Trigonal Cu2SbBr from first principles

This crystal was built from Zn2AsBr (P3m1; itself made from CdS by substitution) by replacing As by Sb, then replacing Zn by Cu.

The geometry is from PBEsol (Quantum ESPRESSO, 45 Ry cutoff) under symmetry constraints. Single-point runs followed with r2SCAN+rVV10 (VASP). Values from the machine-learned potential PET-OMat-S follow a separate relaxation.

Computing times, on virtual CPUs of a shared server
Method | k-points | One run
PBEsol (Quantum ESPRESSO) | 9×9×5 | 3.6 min on 1 CPU
r2SCAN+rVV10 (VASP) | 9×9×5 | not given
PET-OMat-S | n/a | under 1 s on 1 CPU
One run is the wall time to compute the 4-atom cell from scratch, at fixed geometry with those k-points, plus any analysis of its bands, orbitals and charges, which differs between methods.

The cell's proportions changed by 33% as it relaxed. The density of states is a broadened average over interpolated bands, and can be 20% or more from the value at the Fermi level itself. In a related crystal, the mean Fermi velocity still moved on a denser k-mesh. The formation energy's elemental references include the Br2 molecule. The Fermi velocity is from interpolated bands, which at times puts it 10 to 20% too low.

data_Cu2SbBr
_symmetry_space_group_name_H-M 'P3m1'
_symmetry_Int_Tables_number 156
_cell_length_a 3.626
_cell_length_b 3.626
_cell_length_c 7.543
_cell_angle_alpha 90
_cell_angle_beta 90
_cell_angle_gamma 120
loop_
_atom_site_label
_atom_site_fract_x
_atom_site_fract_y
_atom_site_fract_z
Cu1 0.3333 0.6667 0.5221
Cu2 0 0 0.0363
Sb1 0.3333 0.6667 0.8438
Br1 0 0 0.3518

Property | PBEsol | PET-OMat-S | r2SCAN+rVV10
Formation energy (eV/atom) | −0.015 | −0.028 | n/a
Volume per atom (Å³) | 21.47 | 23.04 | n/a
Bulk modulus (GPa) | n/a | 46 | n/a
Density of states at E_F (states/eV per atom) | 0.23 | n/a | 0.21
Mean Fermi velocity (10⁵ m/s) | 7.6 | n/a | 8.3

It has no band gap in PBEsol, and the states at the Fermi level are mainly Sb p and Cu d.

At 0 K, PET-OMat-S finds no imaginary vibration in a supercell of 16 atoms.